Sr4Pd8InGa3 (Fmm2)

This crystal was derived from SrPd2In (Pmmn) by replacing 75% of the In by Ga in an ordered pattern.

Method
r2SCAN: meta-GGA DFT (VASP), gave the structure
PBEsol: plane-wave DFT (VASP), relaxed for itself
PET-OMat-S: machine-learned potential, relaxed for itself

Computing times, on virtual CPUs of a shared Intel Xeon server
Method | k-points | One run
r2SCAN (VASP) | 5×5×5 | 2.9 min on 12 CPUs
PBEsol (VASP) | 5×5×5 | 2.1 min on 8 CPUs
PET-OMat-S | n/a | under 1 s on 1 CPU
One run is the wall time to compute the 16-atom cell from scratch, at fixed geometry with those k-points, plus any analysis of its bands, orbitals and charges, which differs between methods.

The density of states is a broadened average over interpolated bands, and can be 20% or more from the value at the Fermi level itself.

Structure
The crystal is orthorhombic (Fmm2). Its primitive cell in fractional coordinates:
a, b, c = 7.342, 7.342, 8.212 Å; α, β, γ = 71.28°, 108.72°, 73.61°
Sr 0.4337 0.4202 0.5
Sr 0.9202 0.9337 0.5
Sr 0.5738 0.5692 0.0046
Sr 0.0692 0.0738 0.9954
Pd 0.2776 0.0929 0.7016
Pd 0.7945 0.5761 0.7016
Pd 0.7191 0.9107 0.8085
Pd 0.2227 0.4205 0.8022
Pd 0.0761 0.2945 0.2984
Pd 0.5929 0.7776 0.2984
Pd 0.4107 0.2191 0.1915
Pd 0.9205 0.7227 0.1978
Ga 0.5679 0.0679 0
Ga 0.0679 0.5679 0
Ga 0.9389 0.4389 0.5
In 0.4143 0.9143 0.5

Stability
At 0 K, PET-OMat-S finds no imaginary vibration at the zone centre. Its r2SCAN energy of mixing from SrPd2In and SrPd2Ga in the Pmmn structure is +3 meV/atom.

Properties
Formation energy (eV/atom): r2SCAN gives −0.732, PBEsol gives −0.669, PET-OMat-S gives −0.687
Volume per atom (Å³): r2SCAN gives 22.42, PBEsol gives 21.79, PET-OMat-S gives 23.13
Bulk modulus (GPa): PET-OMat-S gives 49
Density of states within 0.4 eV of E_F (states/eV per atom): r2SCAN gives 0.34, PBEsol gives 0.36

It has no band gap in r2SCAN, and the states at the Fermi level are mainly Pd d and Pd p.